Relaxed structures: W2MoO9

A uniaxial stress strained W2MoO9 along [0001]. Positive strain is tensile. Indices refer to the conventional cell of the ordered crystal (P-3m1). On the cubic axes of the simpler crystal in which Mo and W aren't told apart, [0001] is of the type <111>. The atoms and the rest of the lattice relaxed, so that the only stress is the imposed one.

W2MoO9 (P-3m1), -1.6% uniaxial strain along [0001], relaxed in PBEsol (VASP):
{"group": "P-3m1", "cell": {"a": 5.41, "c": 6.479}, "sites": [["Mo", "1b", 0, 0, 0.5], ["O", "3e", 0, 0.5, 0], ["O", "6i", 0.1662, 0.3324, 0.3341], ["W", "2d", "1/3", "2/3", 0.1675]]}

W2MoO9 (P-3m1), -0.8% uniaxial strain along [0001], relaxed in PBEsol (VASP):
{"group": "P-3m1", "cell": {"a": 5.394, "c": 6.532}, "sites": [["Mo", "1b", 0, 0, 0.5], ["O", "3e", 0, 0.5, 0], ["O", "6i", 0.1662, 0.3324, 0.3341], ["W", "2d", "1/3", "2/3", 0.1675]]}

W2MoO9 (P-3m1), +0.8% uniaxial strain along [0001], relaxed in PBEsol (VASP):
{"group": "P-3m1", "cell": {"a": 5.362, "c": 6.637}, "sites": [["Mo", "1b", 0, 0, 0.5], ["O", "3e", 0, 0.5, 0], ["O", "6i", 0.1662, 0.3324, 0.3341], ["W", "2d", "1/3", "2/3", 0.1674]]}

W2MoO9 (P-3m1), +1.6% uniaxial strain along [0001], relaxed in PBEsol (VASP):
{"group": "P-3m1", "cell": {"a": 5.346, "c": 6.69}, "sites": [["Mo", "1b", 0, 0, 0.5], ["O", "3e", 0, 0.5, 0], ["O", "6i", 0.1662, 0.3325, 0.3341], ["W", "2d", "1/3", "2/3", 0.1674]]}

W2MoO9 (P-3m1), +1.6% uniaxial strain along [0001], relaxed in r2SCAN (VASP):
{"group": "P-3m1", "cell": {"a": 5.338, "c": 6.679}, "sites": [["Mo", "1b", 0, 0, 0.5], ["O", "3e", 0, 0.5, 0], ["O", "6i", 0.1664, 0.3328, 0.3338], ["W", "2d", "1/3", "2/3", 0.1671]]}

W2MoO9 (P-3m1), +1.6% uniaxial strain along [0001], other dimensions held, relaxed in PBEsol (VASP):
{"group": "P-3m1", "cell": {"a": 5.378, "c": 6.69}, "sites": [["Mo", "1b", 0, 0, 0.5], ["O", "3e", 0, 0.5, 0], ["O", "6i", 0.1663, 0.3325, 0.334], ["W", "2d", "1/3", "2/3", 0.1673]]}
